Ir6Zn3Al2Ga (Cmmm)

Ir6Zn3Al2Ga was modelled from Ir2ZnAl (P4/mmm) by replacing 33.3% of the Al by Ga in an ordered pattern.

Method
r2SCAN: meta-GGA DFT (our DFT code), gave the structure
HSE06: hybrid DFT (our DFT code), relaxed for itself
PBEsol: plane-wave DFT (our DFT code), relaxed for itself
SevenNet-0: machine-learned potential, relaxed for itself

Computing times, on virtual CPUs of a shared AMD EPYC server
Method | k-points | One run
r2SCAN (our DFT code) | 8×6×8 | 2.5 min on 1 CPU
PBEsol (our DFT code) | 8×6×8 | 70 s on 1 CPU
OFR2 (VASP) | 8×6×8 | not given
r2SCAN+SOC (our DFT code) | 8×6×8 | 2.2 min on 4 CPUs
HSE06 (our DFT code) | 8×6×8 | 1.8 min on 12 CPUs
SevenNet-0 | n/a | under 1 s on 1 CPU
One run is the wall time to compute the 12-atom cell from scratch, at fixed geometry with those k-points, plus any analysis of its bands, orbitals and charges, which differs between methods.

HSE06 tends to make a metal's bands too wide and its moments too large, so a GGA is often nearer to measurement. The density of states is a broadened average over interpolated bands, and can be 20% or more from the value at the Fermi level itself.

Structure
data_Ir6Zn3Al2Ga
_symmetry_space_group_name_H-M 'Cmmm'
_symmetry_Int_Tables_number 65
_cell_length_a 4.238
_cell_length_b 12.717
_cell_length_c 6.012
_cell_angle_alpha 90
_cell_angle_beta 90
_cell_angle_gamma 90
loop_
_atom_site_label
_atom_site_fract_x
_atom_site_fract_y
_atom_site_fract_z
Ga1 0 0.5 0.5
Al1 0 0.1677 0.5
Zn1 0 0.5 0
Zn2 0 0.1668 0
Ir1 0 0 0.2548
Ir2 0 0.3331 0.2547

Stability
At 0 K, PBEsol finds no imaginary vibration at the zone centre.

Properties
Property | r2SCAN | HSE06 | PBEsol | SevenNet-0
Formation energy (eV/atom) | −0.581 | −0.685 | −0.497 | −0.479
Volume per atom (Å³) | 13.50 | 13.49 | 13.40 | 14.15
Bulk modulus (GPa) | 242 | n/a | 243 | 233
Density of states within 0.4 eV of E_F (states/eV per atom) | 0.25 | 0.18 | 0.30 | n/a
Shear modulus (GPa) | 118 | n/a | 116 | 35
Debye temperature from elasticity (K) | 390 | n/a | 386 | 219

It has no band gap in r2SCAN, and the states at the Fermi level are mainly Ir d. It has none in HSE06 either.